Crystal record: YCo2AlC (Cmcm)

The starting structure is a calculated one from the Alexandria database (agm005008580).

Structure relaxed by r2SCAN in our DFT code. Also run on that structure: the hybrid HSE06 (our DFT code). Relaxed separately: PBEsol (our DFT code) and the machine-learned potential PET-OMat-S.

Computing times, on virtual CPUs of a shared AMD EPYC server
Method | k-points | One run
r2SCAN (our DFT code) | 9×9×5 | 64 s on 1 CPU
r2SCAN (VASP) | 9×9×5 | not given
PBEsol (our DFT code) | 9×9×5 | 44 s on 1 CPU
r2SCAN+rVV10 (our DFT code) | 9×9×5 | 37 s on 1 CPU
HSE06 (our DFT code) | 9×9×5 | 52 s on 8 CPUs
HSE12s (our DFT code) | 9×9×5 | 59 s on 8 CPUs
PET-OMat-S | n/a | under 1 s on 1 CPU
One run is the wall time to compute the 10-atom cell from scratch, at fixed geometry with those k-points, plus any analysis of its bands, orbitals and charges, which differs between methods.

The properties listed below are for a state with no moment on Co. The formation energy's elemental references include diamond-cubic C. HSE06 tends to make a metal's bands too wide and its moments too large, so a GGA is often nearer to measurement. The density of states is a broadened average over interpolated bands, and can be 20% or more from the value at the Fermi level itself.

Property | r2SCAN | HSE06 | PBEsol | PET-OMat-S
Formation energy (eV/atom) | −0.386 | n/a | −0.433 | −0.423
Volume per atom (Å³) | 13.59 | n/a | 13.37 | 13.82
Bulk modulus (GPa) | n/a | n/a | 151 | 139
Density of states at E_F (states/eV per atom) | 0.51 | 0.35 | 0.56 | n/a
Shear modulus (GPa) | n/a | n/a | 74 | 70
Debye temperature from elasticity (K) | n/a | n/a | 487 | 477
Highest phonon at Γ (cm⁻¹) | n/a | n/a | 924 | 909

It has no band gap in r2SCAN, and the states at the Fermi level are mainly Co d. It has none in HSE06 or HSE12s either.

At 0 K, PBEsol finds no imaginary vibration at the zone centre.

Orthorhombic, Cmcm (No. 63), with a = 3.809 Å, b = 10.536 Å, c = 6.774 Å
C 4a (0, 0, 0)
Al 4c (0, 0.2739, 1/4)
Co 8f (0, 0.1600, 0.560)
Y 4c (0, 0.5541, 1/4)